Relaxed structures: ThCo2Si2

In ThCo2Si2, one Si atom in 10 was replaced by Al, Ga or As. All runs used one cell of 25 atoms, in which the atoms and the lattice relaxed.

ThCo2Si2 (I4/mmm), spin-polarized, relaxed in PBEsol:
{"group": "I4/mmm", "cell": {"a": 3.991, "c": 9.571}, "sites": [["Co", "4d", 0, 0.5, 0.25], ["Si", "4e", 0, 0, 0.3661], ["Th", "2a", 0, 0, 0]]}

Al substituting for Si in ThCo2Si2 (I4/mmm), 1 in 10, spin-polarized, relaxed in PBEsol:
{"group": "I4", "cell": {"a": 8.935, "c": 9.618}, "sites": [["Al", "2a", 0, 0, 0.9621], ["Co", "4b", 0, 0.5, 0.3507], ["Co", "8c", 0.1002, 0.1994, 0.3514], ["Co", "8c", 0.1028, 0.2073, 0.8456], ["Si", "2a", 0, 0, 0.2359], ["Si", "8c", 0.0991, 0.7004, 0.4674], ["Si", "8c", 0.1009, 0.6992, 0.7345], ["Th", "2a", 0, 0, 0.6019], ["Th", "8c", 0.0999, 0.6988, 0.1008]]}

Ga substituting for Si in ThCo2Si2 (I4/mmm), 1 in 10, spin-polarized, relaxed in PBEsol:
{"group": "I4", "cell": {"a": 8.938, "c": 9.602}, "sites": [["Co", "4b", 0, 0.5, 0.3502], ["Co", "8c", 0.1005, 0.1997, 0.3511], ["Co", "8c", 0.1028, 0.2069, 0.8458], ["Ga", "2a", 0, 0, 0.9668], ["Si", "2a", 0, 0, 0.2383], ["Si", "8c", 0.0989, 0.7003, 0.467], ["Si", "8c", 0.1008, 0.6992, 0.7339], ["Th", "2a", 0, 0, 0.6022], ["Th", "8c", 0.0998, 0.6994, 0.1002]]}

As substituting for Si in ThCo2Si2 (I4/mmm), 1 in 10, spin-polarized, relaxed in PBEsol:
{"group": "I4", "cell": {"a": 8.945, "c": 9.578}, "sites": [["As", "2a", 0, 0, 0.9706], ["Co", "4b", 0, 0.5, 0.3494], ["Co", "8c", 0.1008, 0.2011, 0.3505], ["Co", "8c", 0.1013, 0.2024, 0.8474], ["Si", "2a", 0, 0, 0.2427], ["Si", "8c", 0.0995, 0.6997, 0.466], ["Si", "8c", 0.0999, 0.6993, 0.7325], ["Th", "2a", 0, 0, 0.5994], ["Th", "8c", 0.1004, 0.6994, 0.1006]]}
